Relaxed structures: KSrSb

Films of KSrSb with (10-10) faces were cut to different thicknesses. Each has the bulk's composition, and bare surfaces. Indices refer to the conventional cell of the ordered crystal (P63/mmc). The in-plane lattice was held at the bulk's, and all atoms relaxed.

The (10-10) surface of KSrSb (P63/mmc), 5.0 Å film, relaxed in r2SCAN (our DFT code):
6
Lattice="5.831 0 0 0 7.1924 0 0 0 16.3323" pbc="T T F"
Sr 0 1.798 6.374
Sb 0 5.394 6.751
K 2.915 0 8.166
K 2.915 3.596 8.166
Sb 0 1.798 9.582
Sr 0 5.394 9.958

The (10-10) surface of KSrSb (P63/mmc), 5.0 Å film, relaxed in PBEsol (our DFT code):
6
Lattice="5.7718 0 0 0 7.0743 0 0 0 16.3323" pbc="T T F"
Sr 0 1.769 6.364
Sb 0 5.306 6.785
K 2.886 0 8.166
K 2.886 3.537 8.166
Sb 0 1.769 9.547
Sr 0 5.306 9.968

The (10-10) surface of KSrSb (P63/mmc), 5.0 Å film, relaxed in LDA (SIESTA):
6
Lattice="5.7042 0 0 0 6.9562 0 0 0 16.3323" pbc="T T F"
Sr 0 1.739 6.422
Sb 0 5.217 6.761
K 2.852 0 8.166
K 2.852 3.478 8.166
Sb 0 1.739 9.571
Sr 0 5.217 9.911

The (10-10) surface of KSrSb (P63/mmc), 10.0 Å film, relaxed in LDA (SIESTA):
12
Lattice="5.7042 0 0 0 6.9562 0 0 0 21.3308" pbc="T T F"
Sr 0 1.739 6.554
Sb 0 5.217 6.715
K 2.852 3.632 8.118
K 2.852 6.802 8.118
Sb 0 1.739 9.75
Sr 0 5.217 9.945
Sr 2.852 1.739 11.386
Sb 2.852 5.217 11.581
K 0 0.154 13.213
K 0 3.324 13.213
Sb 2.852 1.739 14.616
Sr 2.852 5.217 14.777

The (10-10) surface of KSrSb (P63/mmc), 15.0 Å film, relaxed in r2SCAN (our DFT code):
18
Lattice="5.831 0 0 0 7.1924 0 0 0 26.3293" pbc="T T F"
Sr 0 1.798 6.437
Sb 0 5.394 6.575
K 2.915 3.775 8.039
K 2.915 7.013 8.039
Sb 0 1.798 9.721
Sr 0 5.394 9.856
Sr 2.915 1.798 11.41
Sb 2.915 5.394 11.542
K 0 0 13.165
K 0 3.596 13.165
Sb 2.915 1.798 14.788
Sr 2.915 5.394 14.919
Sr 0 1.798 16.473
Sb 0 5.394 16.608
K 2.915 0.179 18.291
K 2.915 3.417 18.291
Sb 0 1.798 19.755
Sr 0 5.394 19.892

The (10-10) surface of KSrSb (P63/mmc), 15.0 Å film, relaxed in PBEsol (our DFT code):
18
Lattice="5.7718 0 0 0 7.0743 0 0 0 26.3293" pbc="T T F"
Sr 0 1.769 6.494
Sb 0 5.306 6.643
K 2.886 3.695 8.084
K 2.886 6.916 8.084
Sb 0 1.769 9.752
Sr 0 5.306 9.892
Sr 2.886 1.769 11.427
Sb 2.886 5.306 11.559
K 0 0 13.165
K 0 3.537 13.165
Sb 2.886 1.769 14.77
Sr 2.886 5.306 14.902
Sr 0 1.769 16.438
Sb 0 5.306 16.577
K 2.886 0.158 18.245
K 2.886 3.379 18.245
Sb 0 1.769 19.686
Sr 0 5.306 19.836

The (10-10) surface of KSrSb (P63/mmc), 15.0 Å film, relaxed in LDA (SIESTA):
18
Lattice="5.7042 0 0 0 6.9562 0 0 0 26.3293" pbc="T T F"
Sr 0 1.739 6.599
Sb 0 5.217 6.71
K 2.852 3.634 8.144
K 2.852 6.8 8.144
Sb 0 1.739 9.811
Sr 0 5.217 9.924
Sr 2.852 1.739 11.456
Sb 2.852 5.217 11.572
K 0 0 13.165
K 0 3.478 13.165
Sb 2.852 1.739 14.757
Sr 2.852 5.217 14.873
Sr 0 1.739 16.405
Sb 0 5.217 16.519
K 2.852 0.156 18.185
K 2.852 3.322 18.185
Sb 0 1.739 19.62
Sr 0 5.217 19.731

The (10-10) surface of KSrSb (P63/mmc), 20.0 Å film, relaxed in r2SCAN (our DFT code):
24
Lattice="5.831 0 0 0 7.1924 0 0 0 31.3278" pbc="T T F"
Sr 0 1.798 6.412
Sb 0 5.394 6.544
K 2.915 3.775 8.008
K 2.915 7.013 8.008
Sb 0 1.798 9.701
Sr 0 5.394 9.823
Sr 2.915 1.798 11.388
Sb 2.915 5.394 11.496
K 0 0.003 13.142
K 0 3.593 13.142
Sb 2.915 1.798 14.796
Sr 2.915 5.394 14.835
Sr 0 1.798 16.493
Sb 0 5.394 16.532
K 2.915 3.599 18.186
K 2.915 7.19 18.186
Sb 0 1.798 19.832
Sr 0 5.394 19.94
Sr 2.915 1.798 21.504
Sb 2.915 5.394 21.627
K 0 0.179 23.32
K 0 3.417 23.32
Sb 2.915 1.798 24.784
Sr 2.915 5.394 24.916

The (10-10) surface of KSrSb (P63/mmc), 20.0 Å film, relaxed in PBEsol (our DFT code):
24
Lattice="5.7718 0 0 0 7.0743 0 0 0 31.3278" pbc="T T F"
Sr 0 1.769 6.496
Sb 0 5.306 6.637
K 2.886 3.695 8.077
K 2.886 6.916 8.077
Sb 0 1.769 9.758
Sr 0 5.306 9.884
Sr 2.886 1.769 11.431
Sb 2.886 5.306 11.538
K 0 0.003 13.166
K 0 3.534 13.166
Sb 2.886 1.769 14.803
Sr 2.886 5.306 14.844
Sr 0 1.769 16.484
Sb 0 5.306 16.525
K 2.886 3.54 18.162
K 2.886 7.071 18.162
Sb 0 1.769 19.79
Sr 0 5.306 19.897
Sr 2.886 1.769 21.444
Sb 2.886 5.306 21.57
K 0 0.158 23.25
K 0 3.379 23.25
Sb 2.886 1.769 24.691
Sr 2.886 5.306 24.832

The (10-10) surface of KSrSb (P63/mmc), 20.0 Å film, relaxed in LDA (SIESTA):
24
Lattice="5.7042 0 0 0 6.9562 0 0 0 31.3278" pbc="T T F"
Sr 0 1.739 6.629
Sb 0 5.217 6.732
K 2.852 3.634 8.162
K 2.852 6.801 8.162
Sb 0 1.739 9.845
Sr 0 5.217 9.945
Sr 2.852 1.739 11.489
Sb 2.852 5.217 11.583
K 0 0.001 13.192
K 0 3.477 13.192
Sb 2.852 1.739 14.816
Sr 2.852 5.217 14.854
Sr 0 1.739 16.474
Sb 0 5.217 16.512
K 2.852 -0.001 18.136
K 2.852 3.479 18.136
Sb 0 1.739 19.745
Sr 0 5.217 19.839
Sr 2.852 1.739 21.383
Sb 2.852 5.217 21.482
K 0 0.156 23.165
K 0 3.322 23.165
Sb 2.852 1.739 24.596
Sr 2.852 5.217 24.699
